Relaxed structures: LaCoO3

In LaCoO3, a fraction x of the Co atoms was replaced by Cr. Every composition used one cell of 10 atoms with 2 of these sites, and the atoms and the lattice relaxed.

LaCoO3 (R-3c), relaxed in r2SCAN+rVV10:
{"group": "R-3c", "cell": {"a": 5.405, "c": 12.933}, "sites": [["Co", "6b", 0, 0, 0], ["La", "6a", 0, 0, 0.25], ["O", "18e", 0, 0.4461, 0.25]]}

LaCoO3 (R-3c), relaxed in HSE03:
{"group": "R-3c", "cell": {"a": 5.398, "c": 12.955}, "sites": [["Co", "6b", 0, 0, 0], ["La", "6a", 0, 0, 0.25], ["O", "18e", 0, 0.4469, 0.25]]}

La2CrCoO6 (R-3), spin-polarized, relaxed in r2SCAN:
{"group": "R-3", "cell": {"a": 5.561, "c": 13.205}, "sites": [["Co", "3b", 0, 0, 0.5], ["Cr", "3a", 0, 0, 0], ["La", "6c", 0, 0, 0.2503], ["O", "18f", 0.0033, 0.5655, 0.7501]]}

La2CrCoO6 (R-3), spin-polarized, relaxed in r2SCAN+rVV10:
{"group": "R-3", "cell": {"a": 5.544, "c": 13.159}, "sites": [["Co", "3b", 0, 0, 0.5], ["Cr", "3a", 0, 0, 0], ["La", "6c", 0, 0, 0.2504], ["O", "18f", 0.0033, 0.5643, 0.7501]]}

La2CrCoO6 (R-3), spin-polarized, relaxed in HSE06:
{"group": "R-3", "cell": {"a": 5.552, "c": 13.184}, "sites": [["Co", "3b", 0, 0, 0.5], ["Cr", "3a", 0, 0, 0], ["La", "6c", 0, 0, 0.2501], ["O", "18f", 0.0018, 0.5671, 0.7506]]}

La2CrCoO6 (R-3), spin-polarized, relaxed in HSE03:
{"group": "R-3", "cell": {"a": 5.554, "c": 13.188}, "sites": [["Co", "3b", 0, 0, 0.5], ["Cr", "3a", 0, 0, 0], ["La", "6c", 0, 0, 0.2501], ["O", "18f", 0.0018, 0.5673, 0.7506]]}

LaCrO3 (R-3c), spin-polarized, not the ground state, relaxed in HSE06:
{"group": "R-3c", "cell": {"a": 5.53, "c": 13.253}, "sites": [["Cr", "6b", 0, 0, 0], ["La", "6a", 0, 0, 0.25], ["O", "18e", 0, 0.4339, 0.25]]}
